Computed properties of MgPb2Br5Cl (Cm)

MgPb2Br5Cl was modelled from CaPb2Br6 (C2/m) by replacing 16.7% of the Br by Cl in an ordered pattern, then replacing Ca by Mg.

Our DFT code relaxed the cell in r2SCAN, with our DFT code's soft PAW datasets, plane waves to 500 eV, Gaussian smearing of 0.02 eV. That geometry also served for the hybrid HSE06 (VASP). A copy was also relaxed with PBEsol (our DFT code).

Computing times, on virtual CPUs of a shared AMD EPYC server
Method | k-points | One run
r2SCAN (our DFT code) | 6×3×6 | 88 s on 1 CPU
PBEsol (our DFT code) | 6×3×6 | 66 s on 1 CPU
r2SCAN+D3(BJ) (VASP) | 6×3×6 | not given
SCAN+rVV10 (VASP) | 6×3×6 | not given
DD-r2SCANH (our DFT code) | 3×2×3 | 2.2 min on 1 CPU
HSE06 (VASP) | 3×2×3 | not given
One run is the wall time to compute the 9-atom cell from scratch, at fixed geometry with those k-points, plus any analysis of its bands, orbitals and charges, which differs between methods. One run of DD-r2SCANH (our DFT code) leaves out the run for its permittivity.

Spin-orbit coupling is left out of the properties listed below, though the crystal holds Pb. The formation energy's elemental references include the Br2 molecule.

{"space_group": "Cm (No. 8)", "abc_angstrom": [16.621, 4.189, 8.149], "angles": [90, 91.51, 90], "sites": [["Mg", "2a", 0.0035, 0, 0.9996], ["Cl", "2a", 0.1509, 0, 0.0024], ["Br", "2a", 0.8437, 0, 0.0084], ["Br", "2a", 0.1497, 0, 0.5102], ["Br", "2a", 0.8519, 0, 0.4861], ["Br", "2a", 0.4938, 0, 0.7784], ["Br", "2a", 0.5073, 0, 0.2223], ["Pb", "2a", 0.3158, 0, 0.7272], ["Pb", "2a", 0.6833, 0, 0.2655]]}

Property | Method and value
Band gap (eV) | r2SCAN gives 3.43, HSE06 gives 3.94, PBEsol gives 2.86
Formation energy (eV/atom) | r2SCAN gives −1.430, PBEsol gives −1.263
Volume per atom (Å³) | r2SCAN gives 31.51, PBEsol gives 30.30
Mean static permittivity | r2SCAN gives 13.5, PBEsol gives 13.1

In r2SCAN the gap is indirect; the valence edge is mainly Br p; the conduction edge is mainly Pb p. Local-orbital PBEsol in the program CP2K has no result, as its relaxation didn't settle in 14 steps.

At 0 K, r2SCAN finds no imaginary vibration at the zone centre.